Relaxed structures: NaC

In NaC, every Na atom was replaced by Li, K or Rb. Each began in the structure of NaC, and the atoms and the lattice relaxed within its symmetry.

NaC (Immm), relaxed in HSE06 (VASP):
{"group": "Immm", "cell": {"a": 4.155, "b": 5.401, "c": 6.339}, "sites": [["C", "4g", 0, 0.384, 0], ["Na", "4i", 0, 0, 0.245]]}

NaC (Immm), relaxed in PBEsol (VASP):
{"group": "Immm", "cell": {"a": 4.116, "b": 5.4, "c": 6.311}, "sites": [["C", "4g", 0, 0.3831, 0], ["Na", "4i", 0, 0, 0.2447]]}

NaC (Immm), relaxed in MS1 (VASP):
{"group": "Immm", "cell": {"a": 4.123, "b": 5.393, "c": 6.316}, "sites": [["C", "4g", 0, 0.3836, 0], ["Na", "4i", 0, 0, 0.2431]]}

NaC (Immm), relaxed in WC (SIESTA):
{"group": "Immm", "cell": {"a": 4.13, "b": 5.413, "c": 6.322}, "sites": [["C", "4g", 0, 0.3808, 0], ["Na", "4i", 0, 0, 0.2451]]}

LiC (Immm), relaxed in HSE06 (VASP):
{"group": "Immm", "cell": {"a": 3.611, "b": 4.808, "c": 5.342}, "sites": [["C", "4g", 0, 0.3702, 0], ["Li", "4i", 0, 0, 0.2381]]}

LiC (Immm), relaxed in MS1 (VASP):
{"group": "Immm", "cell": {"a": 3.604, "b": 4.79, "c": 5.325}, "sites": [["C", "4g", 0, 0.3694, 0], ["Li", "4i", 0, 0, 0.2374]]}

LiC (Immm), relaxed in WC (SIESTA):
{"group": "Immm", "cell": {"a": 3.579, "b": 4.85, "c": 5.404}, "sites": [["C", "4g", 0, 0.3671, 0], ["Li", "4i", 0, 0, 0.239]]}

KC (Immm), relaxed in PBEsol (VASP) (doubtful: two programs disagree under PBEsol):
{"group": "Immm", "cell": {"a": 4.71, "b": 5.99, "c": 7.262}, "sites": [["C", "4g", 0, 0.3943, 0], ["K", "4i", 0, 0, 0.2486]]}

KC (Immm), relaxed in MS1 (VASP):
{"group": "Immm", "cell": {"a": 4.805, "b": 6.065, "c": 7.384}, "sites": [["C", "4g", 0, 0.3961, 0], ["K", "4i", 0, 0, 0.249]]}

KC (Immm), relaxed in WC (SIESTA):
{"group": "Immm", "cell": {"a": 4.722, "b": 5.991, "c": 7.245}, "sites": [["C", "4g", 0, 0.3918, 0], ["K", "4i", 0, 0, 0.2489]]}

RbC (Immm), relaxed in HSE06 (VASP):
{"group": "Immm", "cell": {"a": 5.04, "b": 6.284, "c": 7.732}, "sites": [["C", "4g", 0, 0.3999, 0], ["Rb", "4i", 0, 0, 0.2494]]}

RbC (Immm), relaxed in PBEsol (VASP):
{"group": "Immm", "cell": {"a": 4.953, "b": 6.225, "c": 7.627}, "sites": [["C", "4g", 0, 0.3982, 0], ["Rb", "4i", 0, 0, 0.2491]]}

RbC (Immm), relaxed in r2SCAN (VASP):
{"group": "Immm", "cell": {"a": 5.009, "b": 6.291, "c": 7.725}, "sites": [["C", "4g", 0, 0.3998, 0], ["Rb", "4i", 0, 0, 0.2494]]}

RbC (Immm), relaxed in MS1 (VASP):
{"group": "Immm", "cell": {"a": 5.066, "b": 6.326, "c": 7.785}, "sites": [["C", "4g", 0, 0.4003, 0], ["Rb", "4i", 0, 0, 0.2495]]}

RbC (Immm), relaxed in WC (SIESTA):
{"group": "Immm", "cell": {"a": 4.923, "b": 6.234, "c": 7.565}, "sites": [["C", "4g", 0, 0.3959, 0], ["Rb", "4i", 0, 0, 0.2492]]}
